Relaxed structures: InGaN2

Hydrostatic pressure was applied to InGaN2. The atoms and the lattice relaxed at each pressure.

InGaN2 (P3m1), relaxed in r2SCAN (VASP):
{"group": "P3m1", "cell": {"a": 3.365, "c": 5.51}, "sites": [["Ga", "1a", 0, 0, 0.0024], ["In", "1b", "1/3", "2/3", 0.5], ["N", "1a", 0, 0, 0.3521], ["N", "1b", "1/3", "2/3", 0.8954]]}

InGaN2 (P3m1), relaxed in WC (Quantum ESPRESSO):
{"group": "P3m1", "cell": {"a": 3.36, "c": 5.51}, "sites": [["Ga", "1a", 0, 0, 0.0019], ["In", "1b", "1/3", "2/3", 0.5009], ["N", "1a", 0, 0, 0.352], ["N", "1b", "1/3", "2/3", 0.8953]]}

InGaN2 (P3m1), relaxed in B1WC (VASP):
{"group": "P3m1", "cell": {"a": 3.337, "c": 5.466}, "sites": [["Ga", "1a", 0, 0, 0.0022], ["In", "1b", "1/3", "2/3", 0.5004], ["N", "1a", 0, 0, 0.3523], ["N", "1b", "1/3", "2/3", 0.8951]]}

InGaN2 (P3m1), relaxed in HSE06 (VASP):
{"group": "P3m1", "cell": {"a": 3.359, "c": 5.487}, "sites": [["Ga", "1a", 0, 0, 0.0025], ["In", "1b", "1/3", "2/3", 0.4995], ["N", "1a", 0, 0, 0.3531], ["N", "1b", "1/3", "2/3", 0.8949]]}

InGaN2 (P3m1), relaxed in vdW-DF-C09 (SIESTA):
{"group": "P3m1", "cell": {"a": 3.384, "c": 5.547}, "sites": [["Ga", "1a", 0, 0, 0.0018], ["In", "1b", "1/3", "2/3", 0.5009], ["N", "1a", 0, 0, 0.3517], ["N", "1b", "1/3", "2/3", 0.8956]]}

InGaN2 (P3m1), at 1.5 GPa, relaxed in r2SCAN (VASP):
{"group": "P3m1", "cell": {"a": 3.354, "c": 5.496}, "sites": [["Ga", "1a", 0, 0, 0.0023], ["In", "1b", "1/3", "2/3", 0.5003], ["N", "1a", 0, 0, 0.3519], ["N", "1b", "1/3", "2/3", 0.8954]]}

InGaN2 (P3m1), at 1.5 GPa, relaxed in PBEsol (VASP):
{"group": "P3m1", "cell": {"a": 3.343, "c": 5.486}, "sites": [["Ga", "1a", 0, 0, 0.002], ["In", "1b", "1/3", "2/3", 0.5011], ["N", "1a", 0, 0, 0.3515], ["N", "1b", "1/3", "2/3", 0.8955]]}

InGaN2 (P3m1), at 1.5 GPa, relaxed in WC (Quantum ESPRESSO):
{"group": "P3m1", "cell": {"a": 3.349, "c": 5.495}, "sites": [["Ga", "1a", 0, 0, 0.0018], ["In", "1b", "1/3", "2/3", 0.5012], ["N", "1a", 0, 0, 0.3517], ["N", "1b", "1/3", "2/3", 0.8953]]}

InGaN2 (P3m1), at 1.5 GPa, relaxed in B1WC (VASP):
{"group": "P3m1", "cell": {"a": 3.327, "c": 5.453}, "sites": [["Ga", "1a", 0, 0, 0.002], ["In", "1b", "1/3", "2/3", 0.5007], ["N", "1a", 0, 0, 0.3521], ["N", "1b", "1/3", "2/3", 0.8952]]}

InGaN2 (P3m1), at 1.5 GPa, relaxed in HSE06 (VASP):
{"group": "P3m1", "cell": {"a": 3.348, "c": 5.473}, "sites": [["Ga", "1a", 0, 0, 0.0023], ["In", "1b", "1/3", "2/3", 0.4998], ["N", "1a", 0, 0, 0.3529], ["N", "1b", "1/3", "2/3", 0.895]]}

InGaN2 (P3m1), at 1.5 GPa, relaxed in vdW-DF-C09 (SIESTA):
{"group": "P3m1", "cell": {"a": 3.371, "c": 5.53}, "sites": [["Ga", "1a", 0, 0, 0.0016], ["In", "1b", "1/3", "2/3", 0.5013], ["N", "1a", 0, 0, 0.3515], ["N", "1b", "1/3", "2/3", 0.8957]]}

InGaN2 (P3m1), at 3 GPa, relaxed in r2SCAN (VASP):
{"group": "P3m1", "cell": {"a": 3.343, "c": 5.482}, "sites": [["Ga", "1a", 0, 0, 0.0022], ["In", "1b", "1/3", "2/3", 0.5006], ["N", "1a", 0, 0, 0.3517], ["N", "1b", "1/3", "2/3", 0.8955]]}

InGaN2 (P3m1), at 3 GPa, relaxed in WC (Quantum ESPRESSO):
{"group": "P3m1", "cell": {"a": 3.338, "c": 5.481}, "sites": [["Ga", "1a", 0, 0, 0.0016], ["In", "1b", "1/3", "2/3", 0.5015], ["N", "1a", 0, 0, 0.3515], ["N", "1b", "1/3", "2/3", 0.8954]]}

InGaN2 (P3m1), at 3 GPa, relaxed in B1WC (VASP):
{"group": "P3m1", "cell": {"a": 3.317, "c": 5.44}, "sites": [["Ga", "1a", 0, 0, 0.0019], ["In", "1b", "1/3", "2/3", 0.501], ["N", "1a", 0, 0, 0.3519], ["N", "1b", "1/3", "2/3", 0.8953]]}

InGaN2 (P3m1), at 3 GPa, relaxed in HSE06 (VASP):
{"group": "P3m1", "cell": {"a": 3.338, "c": 5.46}, "sites": [["Ga", "1a", 0, 0, 0.0022], ["In", "1b", "1/3", "2/3", 0.5001], ["N", "1a", 0, 0, 0.3527], ["N", "1b", "1/3", "2/3", 0.895]]}

InGaN2 (P3m1), at 3 GPa, relaxed in vdW-DF-C09 (SIESTA):
{"group": "P3m1", "cell": {"a": 3.359, "c": 5.513}, "sites": [["Ga", "1a", 0, 0, 0.0014], ["In", "1b", "1/3", "2/3", 0.5016], ["N", "1a", 0, 0, 0.3513], ["N", "1b", "1/3", "2/3", 0.8958]]}

InGaN2 (P3m1), at 6 GPa, relaxed in r2SCAN (VASP):
{"group": "P3m1", "cell": {"a": 3.322, "c": 5.457}, "sites": [["Ga", "1a", 0, 0, 0.002], ["In", "1b", "1/3", "2/3", 0.5013], ["N", "1a", 0, 0, 0.3513], ["N", "1b", "1/3", "2/3", 0.8955]]}

InGaN2 (P3m1), at 6 GPa, relaxed in WC (Quantum ESPRESSO):
{"group": "P3m1", "cell": {"a": 3.317, "c": 5.455}, "sites": [["Ga", "1a", 0, 0, 0.0013], ["In", "1b", "1/3", "2/3", 0.5021], ["N", "1a", 0, 0, 0.3511], ["N", "1b", "1/3", "2/3", 0.8955]]}

InGaN2 (P3m1), at 6 GPa, relaxed in B1WC (VASP):
{"group": "P3m1", "cell": {"a": 3.298, "c": 5.416}, "sites": [["Ga", "1a", 0, 0, 0.0017], ["In", "1b", "1/3", "2/3", 0.5015], ["N", "1a", 0, 0, 0.3515], ["N", "1b", "1/3", "2/3", 0.8954]]}

InGaN2 (P3m1), at 6 GPa, relaxed in HSE06 (VASP):
{"group": "P3m1", "cell": {"a": 3.318, "c": 5.434}, "sites": [["Ga", "1a", 0, 0, 0.0019], ["In", "1b", "1/3", "2/3", 0.5007], ["N", "1a", 0, 0, 0.3523], ["N", "1b", "1/3", "2/3", 0.8951]]}

InGaN2 (P3m1), at 6 GPa, relaxed in vdW-DF-C09 (SIESTA):
{"group": "P3m1", "cell": {"a": 3.337, "c": 5.485}, "sites": [["Ga", "1a", 0, 0, 0.0011], ["In", "1b", "1/3", "2/3", 0.5022], ["N", "1a", 0, 0, 0.3507], ["N", "1b", "1/3", "2/3", 0.896]]}
